Relaxed structures: Sc3InN4

In Sc3InN4, every In atom was replaced by Al or Ga. Each began in the structure of Sc3InN4, and the atoms and the lattice relaxed within its symmetry.

Sc3InN4 (C2/m), relaxed in r2SCAN (our DFT code):
{"group": "C2/m", "cell": {"a": 10.615, "b": 3.218, "c": 5.557, "beta": 99.77}, "sites": [["In", "2d", 0, 0.5, 0.5], ["N", "4i", 0.1266, 0.5, 0.8849], ["N", "4i", 0.1303, 0, 0.37], ["Sc", "2a", 0, 0, 0], ["Sc", "4i", 0.2496, 0.5, 0.249]]}

Sc3InN4 (C2/m), relaxed in TM (VASP):
{"group": "C2/m", "cell": {"a": 10.632, "b": 3.225, "c": 5.568, "beta": 99.79}, "sites": [["In", "2d", 0, 0.5, 0.5], ["N", "4i", 0.1267, 0.5, 0.8851], ["N", "4i", 0.1307, 0, 0.3698], ["Sc", "2a", 0, 0, 0], ["Sc", "4i", 0.2498, 0, 0.7504]]}

Sc3AlN4 (C2/m), relaxed in r2SCAN (our DFT code):
{"group": "C2/m", "cell": {"a": 10.29, "b": 3.107, "c": 5.403, "beta": 99.62}, "sites": [["Al", "2d", 0, 0.5, 0.5], ["N", "4i", 0.1175, 0, 0.3838], ["N", "4i", 0.1238, 0.5, 0.867], ["Sc", "2a", 0, 0, 0], ["Sc", "4i", 0.2496, 0.5, 0.2532]]}

Sc3AlN4 (C2/m), relaxed in TM (VASP):
{"group": "C2/m", "cell": {"a": 10.308, "b": 3.113, "c": 5.412, "beta": 99.55}, "sites": [["Al", "2d", 0, 0.5, 0.5], ["N", "4i", 0.1168, 0, 0.3843], ["N", "4i", 0.1237, 0.5, 0.8665], ["Sc", "2a", 0, 0, 0], ["Sc", "4i", 0.2486, 0.5, 0.2529]]}

Sc3GaN4 (C2/m), relaxed in r2SCAN (our DFT code):
{"group": "C2/m", "cell": {"a": 10.347, "b": 3.135, "c": 5.457, "beta": 99.1}, "sites": [["Ga", "2d", 0, 0.5, 0.5], ["N", "4i", 0.1207, 0, 0.3809], ["N", "4i", 0.1262, 0.5, 0.877], ["Sc", "2a", 0, 0, 0], ["Sc", "4i", 0.2497, 0, 0.7479]]}

Sc3GaN4 (C2/m), relaxed in TM (VASP):
{"group": "C2/m", "cell": {"a": 10.373, "b": 3.146, "c": 5.468, "beta": 99.09}, "sites": [["Ga", "2d", 0, 0.5, 0.5], ["N", "4i", 0.1208, 0, 0.3806], ["N", "4i", 0.1262, 0.5, 0.8771], ["Sc", "2a", 0, 0, 0], ["Sc", "4i", 0.2498, 0.5, 0.2519]]}

Sc3GaN4 (C2/m), held on the lattice of Sc3InN4, relaxed in r2SCAN (our DFT code):
{"group": "C2/m", "cell": {"a": 10.615, "b": 3.219, "c": 5.557, "beta": 99.77}, "sites": [["Ga", "2d", 0, 0.5, 0.5], ["N", "4i", 0.1218, 0, 0.38], ["N", "4i", 0.1258, 0.5, 0.8763], ["Sc", "2a", 0, 0, 0], ["Sc", "4i", 0.2484, 0, 0.7476]]}

Sc3GaN4 (C2/m), held on the lattice of Sc3InN4, relaxed in TM (VASP):
{"group": "C2/m", "cell": {"a": 10.633, "b": 3.225, "c": 5.568, "beta": 99.79}, "sites": [["Ga", "2d", 0, 0.5, 0.5], ["N", "4i", 0.122, 0, 0.3796], ["N", "4i", 0.1258, 0.5, 0.8765], ["Sc", "2a", 0, 0, 0], ["Sc", "4i", 0.2486, 0, 0.7476]]}
